Relaxed structures: Ni3AgCu2Sn2

One point defect at a time was put into Ni3AgCu2Sn2: Sn-on-Cu antisite (next to 8 Ni and 4 Sn); Sn vacancy (site 1 of 2). The perfect cell has 32 atoms. Its lattice was held, and the atoms relaxed.

Ni3AgCu2Sn2 (Cmmm), relaxed in r2SCAN:
{"group": "Cmmm", "cell": {"a": 7.866, "b": 14.44, "c": 3.936}, "sites": [["Ag", "4i", 0, 0.1241, 0], ["Cu", "2c", 0, 0.5, 0.5], ["Cu", "2d", 0, 0, 0.5], ["Cu", "4e", 0.25, 0.25, 0], ["Ni", "4i", 0, 0.3732, 0], ["Ni", "8q", 0.2487, 0.1235, 0.5], ["Sn", "4g", 0.2295, 0.5, 0], ["Sn", "4j", 0, 0.2612, 0.5]]}

A neutral Sn-on-Cu antisite (next to 8 Ni and 4 Sn) in Ni3AgCu2Sn2 (Cmmm), 32-atom cell, relaxed in PBE:
{"group": "Cmmm", "cell": {"a": 7.944, "b": 14.665, "c": 7.955}, "sites": [["Ag", "8n", 0, 0.1278, 0.2561], ["Cu", "2a", 0, 0, 0], ["Cu", "2b", 0, 0.5, 0], ["Cu", "2d", 0, 0, 0.5], ["Cu", "8m", 0.25, 0.25, 0.2577], ["Ni", "8n", 0, 0.377, 0.2456], ["Ni", "8p", 0.2438, 0.1327, 0], ["Ni", "8q", 0.2499, 0.1167, 0.5], ["Sn", "2c", 0, 0.5, 0.5], ["Sn", "4i", 0, 0.2609, 0], ["Sn", "4j", 0, 0.2647, 0.5], ["Sn", "8o", 0.2452, 0.5, 0.2269]]}

A neutral Sn vacancy (site 1 of 2) in Ni3AgCu2Sn2 (Cmmm), 32-atom cell, relaxed in PBE:
{"group": "Amm2", "cell": {"a": 7.955, "b": 14.665, "c": 7.944}, "sites": [["Ag", "4d", 0, 0.1072, 0.037], ["Ag", "4e", 0.5, 0.1274, 0.9962], ["Cu", "4c", 0.2385, 0, 0.4816], ["Cu", "4c", 0.2615, 0, 0.0033], ["Cu", "4d", 0, 0.2448, 0.7538], ["Cu", "4e", 0.5, 0.2487, 0.7485], ["Ni", "4d", 0, 0.119, 0.4761], ["Ni", "4e", 0.5, 0.1309, 0.4988], ["Ni", "8f", 0.2477, 0.121, 0.7501], ["Ni", "8f", 0.2565, 0.1271, 0.2528], ["Sn", "2a", 0, 0, 0.7271], ["Sn", "2b", 0.5, 0, 0.2694], ["Sn", "2b", 0.5, 0, 0.72], ["Sn", "8f", 0.2394, 0.2412, 0.5027]]}

A neutral Sn vacancy (site 1 of 2) in Ni3AgCu2Sn2 (Cmmm), 32-atom cell, relaxed in r2SCAN:
{"group": "Amm2", "cell": {"a": 7.871, "b": 14.44, "c": 7.866}, "sites": [["Ag", "4d", 0, 0.1065, 0.0376], ["Ag", "4e", 0.5, 0.1277, 0.9965], ["Cu", "4c", 0.2396, 0, 0.4826], ["Cu", "4c", 0.262, 0, 0.0023], ["Cu", "4d", 0, 0.245, 0.7537], ["Cu", "4e", 0.5, 0.2488, 0.7486], ["Ni", "4d", 0, 0.1183, 0.4761], ["Ni", "4e", 0.5, 0.1312, 0.4988], ["Ni", "8f", 0.2478, 0.1212, 0.75], ["Ni", "8f", 0.256, 0.1269, 0.2527], ["Sn", "2a", 0, 0, 0.7272], ["Sn", "2b", 0.5, 0, 0.2697], ["Sn", "2b", 0.5, 0, 0.72], ["Sn", "8f", 0.2389, 0.241, 0.5024]]}
